Monoclinic Ni3Al2Sb2 from first principles

The starting structure is that of Ni3Sn4 (C2/m), with Sn replaced by equal parts of Al and Sb in one ordered arrangement.

We optimised the atoms and lattice with plane-wave PBE in Quantum ESPRESSO, keeping the symmetry. For comparison we relaxed it with the machine-learned potential PET-OMat-S.

Computing times, on virtual CPUs of a shared server
Method | k-points | One run
PBE (Quantum ESPRESSO) | 10×10×7 | 4.6 min on 16 CPUs
r2SCAN (VASP) | 10×10×7 | not given
PET-OMat-S | n/a | under 1 s on 1 CPU
One run is the wall time to compute the 7-atom cell from scratch, at fixed geometry with those k-points, plus any analysis of its bands, orbitals and charges, which differs between methods.

The density of states is a broadened average over interpolated bands, and can be 20% or more from the value at the Fermi level itself. The properties listed below are for a state with no moment on Ni.

Formation energy (eV/atom): PBE gives −0.312, PET-OMat-S gives −0.328
Volume per atom (Å³): PBE gives 16.28, PET-OMat-S gives 16.12
Bulk modulus (GPa): PET-OMat-S gives 114
Density of states at E_F (states/eV per atom): PBE gives 0.42
Highest phonon at Γ (cm⁻¹): PET-OMat-S gives 299

It has no band gap in PBE.

At 0 K, PBE in the program VASP finds no imaginary vibration at the zone centre.

data_Ni3Al2Sb2
_symmetry_space_group_name_H-M 'Cm'
_symmetry_Int_Tables_number 8
_cell_length_a 11.753
_cell_length_b 3.943
_cell_length_c 5.101
_cell_angle_alpha 90
_cell_angle_beta 105.41
_cell_angle_gamma 90
loop_
_atom_site_label
_atom_site_fract_x
_atom_site_fract_y
_atom_site_fract_z
Al1 0.4216 0 0.6782
Al2 0.8325 0 0.2024
Ni1 0.9949 0 0.9821
Ni2 0.789 0 0.6649
Ni3 0.2201 0 0.3375
Sb1 0.5607 0 0.3067
Sb2 0.1813 0 0.8282